Hf2ZnHgO6 (R3)

Hf2ZnHgO6 was derived from CeZnO3 (R32; itself made from Al2O3 by substitution) by replacing Ce by Hf, then replacing 50% of the Zn by Hg in an ordered pattern.

VASP relaxed the cell in PBEsol, with PBE PAW potentials (O, Zn, Hf_pv, Hg), a 520 eV cutoff, Gaussian smearing of 0.02 eV. That geometry also served for the hybrid HSE06@PBE (GPAW). A copy was also relaxed with the machine-learned potential MACE-MPA-0.

Computing times, on virtual CPUs of a shared server
Method | k-points | One run
PBEsol (VASP) | 6×6×6 | not given
mBJ (VASP) | 6×6×6 | not given
HSE06@PBE (GPAW) | 3×3×3 | 2.6 min on 4 CPUs
MACE-MPA-0 | n/a | under 1 s on 1 CPU
One run is the wall time to compute the 10-atom cell from scratch, at fixed geometry with those k-points, plus any analysis of its bands, orbitals and charges, which differs between methods.

Spin-orbit coupling is left out of the properties listed below, though the crystal holds Hg. In PBEsol, the valence edge lies off the points of symmetry and was only roughly located, which at times puts the hole mass 10% or more off.

data_Hf2ZnHgO6
_symmetry_space_group_name_H-M 'R3'
_symmetry_Int_Tables_number 146
_cell_length_a 5.416
_cell_length_b 5.416
_cell_length_c 14.636
_cell_angle_alpha 90
_cell_angle_beta 90
_cell_angle_gamma 120
loop_
_atom_site_label
_atom_site_fract_x
_atom_site_fract_y
_atom_site_fract_z
O1 0.3384 0.3261 0.0094
O2 0.084 0.366 0.1691
Hg1 0 0 0.8587
Zn1 0 0 0.1022
Hf1 0 0 0.3967
Hf2 0 0 0.6072

Band gap (eV): PBEsol gives 1.65, HSE06@PBE gives 3.35
Formation energy (eV/atom): PBEsol gives −2.456, MACE-MPA-0 gives −2.526
Volume per atom (Å³): PBEsol gives 12.39, MACE-MPA-0 gives 13.00
Bulk modulus (GPa): MACE-MPA-0 gives 89
Harmonic-mean electron mass (m_e): PBEsol gives 0.352
Harmonic-mean hole mass (m_e): PBEsol gives 1.40

In PBEsol the gap is indirect; the valence edge is mainly O p; the conduction edge is mainly Hg s, O p and O s.

At 0 K, MACE-MPA-0 finds no imaginary vibration in a supercell of 80 atoms.